Crystal record: Mg3Pt2Ag (P4/mmm)

Mg3Pt2Ag was derived from Mg3Ir2Ag (P4/mmm) by replacing Ir by Pt.

How was it computed?
The DFT code relaxed the cell in r2SCAN, with the DFT code's soft PAW datasets, plane waves to 500 eV, Gaussian smearing of 0.1 eV. A copy was also relaxed with the hybrid HSE06.

Computing times, on virtual CPUs of a shared AMD EPYC server
Method | k-points | One run
r2SCAN | 13×13×5 | 62 s on 1 CPU
r2SCAN+rVV10 | 13×13×5 | 38 s on 1 CPU
HSE06 | 11×11×4 | 54 s on 6 CPUs
One run is the wall time to compute the 6-atom cell from scratch, at fixed geometry with those k-points, plus any analysis of its bands, orbitals and charges, which differs between methods.

The cell's proportions changed by 23% as it relaxed. The plasma energy is the unscreened one, from the bands' slopes on the Fermi surface, which was sampled on a fine grid of its own, and not on the k-mesh. It is not the plasmon's energy, which is shifted by transitions between bands. Among metals that have been measured, Drude fits to optical data mostly come within 10% of such values for simple and noble metals. They are up to about 40% lower for transition metals and their compounds, and lower still for strongly correlated ones. The mean over directions is a root mean square. Spin-orbit coupling can matter with Pt: in tests on metals with 5d elements, it lowered the plasma energy by 5% typically and 17% at most. The resistivity is only the part that phonons cause in a perfect, ordered crystal, by the Boltzmann equation with harmonic phonons and no thermal expansion. In tests, half of 74 compounds measured 1.1 to 2 times r2SCAN's value, or 1.2 to 2.1 times PBEsol's, in part from their defects. A quarter measured more, carbides often several times as much, and a few about a third less than was computed. Spin-orbit coupling is left out, and can matter with Pt: in tests with Ta, W, Re, Ir and Pt, leaving it out put the resistivity 4 to 36% low. The mean over directions is the inverse of the mean conductivity, and is near a polycrystal's value. HSE06 tends to make a metal's bands too wide and its moments too large, so a GGA is often nearer to measurement.

Where are the atoms?
The crystal is tetragonal (P4/mmm). Its primitive cell in extended XYZ format, in Å:
6
Lattice="3.0333 0 0 0 3.0333 0 0 0 10.6474" pbc="T T T"
Mg 0 0 0
Mg 0 0 3.351
Mg 0 0 7.296
Ag 1.517 1.517 5.324
Pt 1.517 1.517 1.704
Pt 1.517 1.517 8.944

What does the calculation predict?
Property | r2SCAN | HSE06
Formation energy (eV/atom) | −0.675 | −0.731
Volume per atom (Å³) | 16.33 | 16.47
Resistivity from phonons at 300 K (mean over directions), in μΩ cm | 4.53 | n/a
Drude plasma energy (mean over directions), in eV | 6.66 | n/a

It has no band gap in r2SCAN. It has none in HSE06 either.

What is known of its stability?
At 0 K, r2SCAN finds no imaginary vibration in a supercell of 192 atoms, though the machine-learned potential SevenNet-l3i5 finds almost no stiffness against one strain.